Crystal record: IrMgIn3 (Pm-3m)

This crystal was modelled from CoIn4 (Pm-3m) by replacing 25% of the In by Mg in an ordered pattern, then replacing Co by Ir.

Method
Structure relaxed by r2SCAN in our DFT code. Relaxed separately: PBEsol (our DFT code) and the machine-learned potential PET-OMat-S.

Computing times, on virtual CPUs of a shared AMD EPYC server
Method | k-points | One run
r2SCAN (our DFT code) | 8×8×8 | 34 s on 1 CPU
r2SCAN (VASP) | 8×8×8 | not given
PBEsol (our DFT code) | 8×8×8 | 23 s on 1 CPU
r2SCAN (our DFT code, second run) | 8×8×8 | 21 s on 1 CPU
OFR2 (VASP) | 8×8×8 | not given
HSE06 (our DFT code) | 7×7×7 | 42 s on 6 CPUs
G0W0@PBEsol (VASP) | 6×6×6 | not given
PET-OMat-S | n/a | under 1 s on 1 CPU
One run is the wall time to compute the 5-atom cell from scratch, at fixed geometry with those k-points, plus any analysis of its bands, orbitals and charges, which differs between methods. G0W0@PBEsol (VASP) takes its exchange and screening from every second k-point along each axis.

The density of states is a broadened average over interpolated bands, and can be 20% or more from the value at the Fermi level itself.

Structure
The crystal is cubic (Pm-3m). Its primitive cell in POSCAR format:
IrMgIn3
1.0
5.1665 0 0
0 5.1665 0
0 0 5.1665
Ir Mg In
1 1 3
Direct
0 0 0
0.5 0.5 0.5
0.5 0 0
0 0.5 0
0 0 0.5

Properties
Property | r2SCAN | PBEsol | PET-OMat-S
Formation energy (eV/atom) | −0.004 | 0.065 | 0.016
Volume per atom (Å³) | 27.58 | 27.12 | 28.35
Bulk modulus (GPa) | n/a | 64 | 57
Density of states at E_F (states/eV per atom) | 0.41 | 0.45 | n/a
Highest phonon at Γ (cm⁻¹) | n/a | 244 | 229

It has no band gap in r2SCAN, and the states at the Fermi level are mainly In p and Ir d. It has none in HSE06 either.

Stability
At 0 K, PBEsol finds no imaginary vibration at the zone centre, though PET-OMat-S finds a vibration that is very soft or unstable.